Relaxed structures: La2PbTiO6

In La2PbTiO6, every Ti atom was replaced by Zr, Sn or Hf. Each began in the structure of La2PbTiO6, and the atoms and the lattice relaxed within its symmetry.

La2PbTiO6 (R3), relaxed in LAK (VASP):
{"group": "R3", "cell": {"a": 5.968, "c": 15.539}, "sites": [["La", "3a", 0, 0, 0.2748], ["La", "3a", 0, 0, 0.7694], ["O", "9b", 0.0286, 0.3001, 0.0432], ["O", "9b", 0.0713, 0.6715, 0.561], ["Pb", "3a", 0, 0, 0.5031], ["Ti", "3a", 0, 0, 0.9862]]}

La2PbZrO6 (R3), relaxed in PBEsol (VASP):
{"group": "R3", "cell": {"a": 6.018, "c": 15.289}, "sites": [["La", "3a", 0, 0, 0.2309], ["La", "3a", 0, 0, 0.7258], ["O", "9b", 0.0456, 0.3406, 0.6197], ["O", "9b", 0.0734, 0.6762, 0.7756], ["Pb", "3a", 0, 0, 0.4983], ["Zr", "3a", 0, 0, 0.013]]}

La2PbZrO6 (R3), relaxed in r2SCAN (VASP):
{"group": "R3", "cell": {"a": 6.054, "c": 15.43}, "sites": [["La", "3a", 0, 0, 0.2738], ["La", "3a", 0, 0, 0.769], ["O", "9b", 0.0077, 0.7385, 0.8914], ["O", "9b", 0.0094, 0.3797, 0.7134], ["Pb", "3a", 0, 0, 0.5019], ["Zr", "3a", 0, 0, 0.9868]]}

La2PbSnO6 (R3), relaxed in HSE06 (VASP):
{"group": "R3", "cell": {"a": 5.98, "c": 15.789}, "sites": [["La", "3a", 0, 0, 0.2792], ["La", "3a", 0, 0, 0.7689], ["O", "9b", 0.0186, 0.377, 0.7109], ["O", "9b", 0.0643, 0.668, 0.56], ["Pb", "3a", 0, 0, 0.5032], ["Sn", "3a", 0, 0, 0.982]]}

La2PbHfO6 (R3), relaxed in PBEsol (VASP):
{"group": "R3", "cell": {"a": 5.999, "c": 15.26}, "sites": [["Hf", "3a", 0, 0, 0.0141], ["La", "3a", 0, 0, 0.2317], ["La", "3a", 0, 0, 0.7258], ["O", "9b", 0.0483, 0.3444, 0.6199], ["O", "9b", 0.0731, 0.674, 0.7748], ["Pb", "3a", 0, 0, 0.4984]]}

La2PbHfO6 (R3), relaxed in r2SCAN (VASP):
{"group": "R3", "cell": {"a": 6.031, "c": 15.387}, "sites": [["Hf", "3a", 0, 0, 0.0144], ["La", "3a", 0, 0, 0.232], ["La", "3a", 0, 0, 0.7263], ["O", "9b", 0.0496, 0.3471, 0.6201], ["O", "9b", 0.0715, 0.6718, 0.7742], ["Pb", "3a", 0, 0, 0.4983]]}

La2PbHfO6 (R3), relaxed in LAK (VASP):
{"group": "R3", "cell": {"a": 6.066, "c": 15.7}, "sites": [["Hf", "3a", 0, 0, 0.0144], ["La", "3a", 0, 0, 0.231], ["La", "3a", 0, 0, 0.7252], ["O", "9b", 0.0482, 0.3501, 0.6213], ["O", "9b", 0.069, 0.6702, 0.7738], ["Pb", "3a", 0, 0, 0.4978]]}

La2PbHfO6 (R3), held on the lattice of La2PbTiO6, relaxed in HSE06 (VASP):
{"group": "R3", "cell": {"a": 5.879, "c": 15.609}, "sites": [["Hf", "3a", 0, 0, 0.9847], ["La", "3a", 0, 0, 0.2761], ["La", "3a", 0, 0, 0.7693], ["O", "9b", 0.0016, 0.7337, 0.8927], ["O", "9b", 0.0125, 0.3798, 0.7123], ["Pb", "3a", 0, 0, 0.5009]]}

La2PbHfO6 (R3), held on the lattice of La2PbTiO6, relaxed in PBEsol (VASP):
{"group": "R3", "cell": {"a": 5.892, "c": 15.109}, "sites": [["Hf", "3a", 0, 0, 0.0136], ["La", "3a", 0, 0, 0.2334], ["La", "3a", 0, 0, 0.728], ["O", "9b", 0.0505, 0.3406, 0.6182], ["O", "9b", 0.0729, 0.6726, 0.775], ["Pb", "3a", 0, 0, 0.4991]]}

La2PbHfO6 (R3), held on the lattice of La2PbTiO6, relaxed in r2SCAN (VASP):
{"group": "R3", "cell": {"a": 5.925, "c": 15.256}, "sites": [["Hf", "3a", 0, 0, 0.014], ["La", "3a", 0, 0, 0.2334], ["La", "3a", 0, 0, 0.7283], ["O", "9b", 0.0515, 0.3434, 0.6186], ["O", "9b", 0.071, 0.6701, 0.7743], ["Pb", "3a", 0, 0, 0.4995]]}
